Relaxed structures: CaMoO4

The amount of Co in CaMoO4 was varied, by putting it in place of one Ca atom in cells of 60 and 24 atoms. In each cell the atoms and the lattice relaxed.

Co substituting for Ca in CaMoO4 (I41/a), 10% Co, spin-polarized, relaxed in HSE06:
60
Lattice="-7.8774 -2.6363 5.734 2.5639 -7.8491 5.6768 -2.6315 7.8401 5.695" pbc="T T T"
O -1.401 0.737 1.871
Ca -0.039 -2.624 2.825
Mo -2.689 0.044 2.848
O -3.503 1.387 3.702
O -1.919 -1.211 3.813
O -1.842 3.977 3.807
O -0.813 -3.974 4.742
O -4.49 -1.246 4.723
O -0.856 1.253 4.717
Mo -0.062 -5.234 5.707
Ca -2.683 -2.618 5.712
Mo -5.287 -0.019 5.714
Mo -0.07 -0.015 5.669
Ca -2.669 2.611 5.678
O -3.98 5.889 6.541
O -4.006 0.771 6.641
O -1.346 -5.979 6.699
O 1.202 -4.461 6.653
O -6.542 -0.809 6.683
O -1.299 -0.81 6.659
O -3.898 -4.533 6.83
O -6.533 -3.433 7.622
O -1.329 -3.449 7.569
O -4.021 -1.843 7.583
O -6.54 1.832 7.61
O -1.306 1.824 7.567
O -3.993 3.352 7.581
Co -2.318 -5.114 8.379
Mo -0.043 -2.638 8.508
Ca -2.669 0.008 8.519
Mo -5.266 2.61 8.546
Mo -5.288 -2.6 8.559
Ca -7.878 -0.013 8.582
O -6.087 -6.608 9.521
O -0.794 -1.379 9.476
O -6.089 -1.338 9.503
O -4.513 1.35 9.519
O -6.02 3.89 9.493
O -4.549 -3.799 9.586
O -1.956 -3.96 10.252
O -3.499 -6.629 10.443
O -7.188 -3.915 10.449
O -3.446 -1.35 10.391
O -1.933 1.337 10.456
O -7.108 1.359 10.511
O -8.554 3.864 10.578
Mo -2.698 -2.686 11.261
Ca -5.288 -5.255 11.357
Ca -5.304 -0.021 11.404
Ca -10.496 5.183 11.431
Mo -7.832 2.584 11.545
O -3.92 -3.414 12.295
O -6.659 -1.905 12.335
O -9.152 1.805 12.413
O -6.643 -4.502 13.316
O -3.965 -0.789 13.256
O -6.671 0.704 13.277
Ca -5.307 -2.638 14.247
Mo -7.924 -0.023 14.257
O -7.177 -1.312 15.208

Co substituting for Ca in CaMoO4 (I41/a), 10% Co, spin-polarized, relaxed in PBEsol:
60
Lattice="-7.7968 -2.5726 5.6988 2.5455 -7.7729 5.6004 -2.6433 7.7928 5.6723" pbc="T T T"
O -1.385 0.781 1.851
Ca -0.041 -2.569 2.798
Mo -2.673 0.064 2.841
O -1.875 -1.186 3.826
O -1.821 3.946 3.822
O -0.821 -3.899 4.65
O -4.417 -1.204 4.671
O -0.933 1.259 4.657
Mo -0.041 -5.182 5.595
Mo -0.098 0.01 5.626
Ca -2.693 2.624 5.626
Ca -2.654 -2.569 5.667
Mo -5.241 0.004 5.694
Ca -2.636 7.768 5.679
O -1.337 -5.977 6.556
O 1.196 -4.387 6.582
O -1.308 -0.822 6.638
O -3.953 0.831 6.612
O -3.956 5.949 6.579
O -6.491 -0.811 6.678
O -3.836 -4.427 6.769
O -1.375 -3.506 7.506
O -6.46 -3.404 7.546
O -3.974 -1.758 7.506
O -1.257 1.836 7.467
O -3.968 3.401 7.518
O -6.504 1.813 7.557
Co -2.424 -5.235 8.079
Mo -0.101 -2.622 8.43
Mo -5.235 -2.534 8.504
Ca -7.831 0.026 8.526
Ca -2.645 0.038 8.454
Mo -5.239 2.634 8.495
O -1.021 -6.349 9.23
O -0.847 -1.338 9.4
O -6.038 -6.499 9.453
O -4.481 -3.743 9.53
O -6.086 -1.287 9.46
O -4.452 1.371 9.463
O -6.028 3.893 9.474
O -1.906 -3.843 10.238
O -3.466 -1.283 10.296
O -1.883 1.345 10.321
O -3.507 -6.528 10.356
O -7.096 -3.823 10.371
O -7.041 1.375 10.429
O -8.544 3.903 10.488
Mo -2.694 -2.599 11.222
Ca -5.242 -5.151 11.286
Ca -5.265 -0.001 11.295
Mo -7.788 2.62 11.448
O -3.927 -3.37 12.256
O -6.615 -1.77 12.269
O -9.073 1.811 12.365
O -3.952 -0.782 13.127
O -6.619 -4.401 13.185
O -6.485 0.884 13.245
Ca -5.287 -2.574 14.128
Mo -7.819 0.084 14.149
O -7.092 -1.222 15.109

Co substituting for Ca in CaMoO4 (I41/a), 10% Co, spin-polarized, relaxed in r2SCAN:
60
Lattice="-7.8378 -2.6214 5.6847 2.5638 -7.8174 5.6398 -2.6181 7.8085 5.652" pbc="T T T"
O -1.388 0.763 1.85
Ca -0.04 -2.608 2.81
Mo -2.673 0.039 2.837
O -3.513 1.379 3.694
O -1.869 -1.222 3.797
O -1.812 3.957 3.791
O -0.829 -3.953 4.699
O -4.434 -1.232 4.66
O -0.869 1.25 4.667
Mo -0.055 -0.009 5.632
Ca -2.65 2.606 5.631
Mo -0.063 -5.215 5.678
Ca -2.66 -2.607 5.666
Mo -5.259 -0.003 5.651
Ca -2.611 7.789 5.653
O -3.952 5.895 6.507
O 1.202 -4.415 6.628
O -6.516 -0.812 6.624
O -1.284 -0.831 6.624
O -3.981 0.798 6.597
O -1.354 -5.975 6.673
O -3.87 -4.479 6.782
O -1.337 -3.467 7.511
O -6.49 -3.439 7.544
O -3.989 -1.806 7.507
O -6.511 1.8 7.533
O -1.281 1.801 7.495
O -3.963 3.365 7.511
Co -2.375 -5.119 8.331
Mo -0.042 -2.634 8.442
Mo -5.239 -2.602 8.495
Ca -7.84 -0.015 8.51
Ca -2.643 0.011 8.458
Mo -5.237 2.597 8.479
O -0.81 -1.371 9.418
O -6.067 -1.346 9.449
O -6.013 3.875 9.436
O -6.074 -6.576 9.464
O -4.46 -3.823 9.5
O -4.463 1.335 9.458
O -1.908 -3.953 10.176
O -3.482 -6.575 10.326
O -3.446 -1.346 10.299
O -7.102 -3.893 10.358
O -1.9 1.323 10.378
O -7.049 1.351 10.41
O -8.54 3.861 10.472
Mo -2.671 -2.676 11.185
Ca -5.256 -5.231 11.28
Ca -5.264 -0.018 11.319
Mo -7.792 2.583 11.446
O -3.899 -3.423 12.225
O -6.611 -1.851 12.26
O -9.105 1.776 12.329
O -3.93 -0.812 13.147
O -6.602 -4.454 13.195
O -6.593 0.767 13.183
Ca -5.27 -2.629 14.138
Mo -7.863 -0.005 14.144
O -7.105 -1.297 15.105

Co substituting for Ca in CaMoO4 (I41/a), 25% Co, spin-polarized, relaxed in HSE06:
24
Lattice="-2.5738 -2.729 -5.7198 2.6408 2.4392 -5.6168 5.2855 -5.2385 -0.1657" pbc="T T T"
O 3.939 -4.728 -9.571
O 1.187 -1.147 -9.308
Mo 2.67 -5.44 -8.602
Ca 5.283 -2.865 -8.592
Mo 2.541 -0.28 -8.512
Co -0.095 -2.401 -8.254
O 3.532 -6.691 -7.663
O 2.004 -4.14 -7.641
O 3.468 -1.474 -7.614
O 1.912 1.033 -7.516
O 4.654 -4.152 -6.603
O 0.82 -1.399 -6.616
Ca 2.695 -2.736 -5.726
Ca 2.599 2.367 -5.587
Mo 0.068 -0.22 -5.508
O 4.088 -0.843 -4.983
O 1.331 -4.59 -4.921
O 3.984 -6.185 -4.826
O 1.314 0.534 -4.497
O 1.049 -2.057 -4.021
O 3.991 -3.468 -3.874
O 3.514 -3.881 -1.18
O 1.973 -1.211 -1.213
Mo 2.716 -2.56 -0.288

Co substituting for Ca in CaMoO4 (I41/a), 25% Co, spin-polarized, relaxed in PBEsol:
24
Lattice="-2.5437 -2.7261 -5.6455 2.6152 2.3934 -5.5255 5.2555 -5.2157 -0.186" pbc="T T T"
O 3.923 -4.729 -9.466
O 1.161 -1.223 -9.179
Ca 5.244 -2.904 -8.475
Mo 2.512 -0.308 -8.395
Co -0.116 -2.396 -8.148
O 3.558 -6.685 -7.542
O 1.969 -4.127 -7.525
O 3.491 -1.487 -7.502
O 1.886 1.009 -7.376
O 0.841 -1.421 -6.563
O 4.621 -4.157 -6.516
Ca 2.684 -2.747 -5.666
Ca 2.562 2.313 -5.484
Mo 0.081 -0.267 -5.405
O 4.052 -0.879 -4.92
O 1.336 -4.557 -4.847
O 3.949 -6.226 -4.743
O 1.326 0.509 -4.369
O 1.049 -2.034 -4.02
O 3.953 -3.507 -3.857
Mo 5.19 -2.723 -2.84
O 3.545 -3.869 -1.212
O 1.952 -1.165 -1.245
Mo 2.711 -2.536 -0.327

Co substituting for Ca in CaMoO4 (I41/a), 25% Co, spin-polarized, relaxed in r2SCAN:
24
Lattice="-2.5652 -2.7112 -5.6669 2.627 2.4439 -5.5726 5.2349 -5.1969 -0.1528" pbc="T T T"
O 3.904 -4.654 -9.5
O 1.196 -1.149 -9.248
Ca 5.234 -2.824 -8.508
Mo 2.535 -0.243 -8.445
Co -0.074 -2.418 -8.196
O 3.517 -6.628 -7.584
O 1.913 -4.06 -7.588
O 3.476 -1.427 -7.523
O 1.863 1.056 -7.435
O 4.561 -4.103 -6.556
O 0.823 -1.395 -6.585
Ca 2.663 -2.713 -5.68
Mo 0.066 -0.208 -5.466
Ca 2.595 2.373 -5.545
O 4.03 -0.852 -4.89
O 3.94 -6.168 -4.755
O 1.292 -4.526 -4.84
O 1.323 0.564 -4.456
O 1.086 -1.988 -3.974
O 3.96 -3.476 -3.856
Mo 5.194 -2.67 -2.859
O 3.502 -3.848 -1.165
O 1.906 -1.19 -1.187
Mo 2.666 -2.546 -0.258
